Relaxed structures: HfTiO4

In HfTiO4, every Ti atom was replaced by Si or Zr. Each began in the structure of HfTiO4, and the atoms and the lattice relaxed within its symmetry.

HfZrO4 (I41md), relaxed in PBEsol (VASP):
{"group": "I4_1md", "cell": {"a": 6.833, "c": 6.443}, "sites": [["Hf", "4a", 0, 0, 0.2501], ["O", "8b", 0, 0.194, 0.0025], ["O", "8b", 0, 0.1952, 0.4974], ["Zr", "4a", 0, 0, 0.75]]}

HfSiO4 (I41md), held on the lattice of HfTiO4, relaxed in PBEsol (VASP):
{"group": "I4_1md", "cell": {"a": 6.658, "c": 6.144}, "sites": [["Hf", "4a", 0, 0, 0.2513], ["O", "8b", 0, 0.1825, 0.9692], ["O", "8b", 0, 0.1858, 0.5334], ["Si", "4a", 0, 0, 0.7434]]}
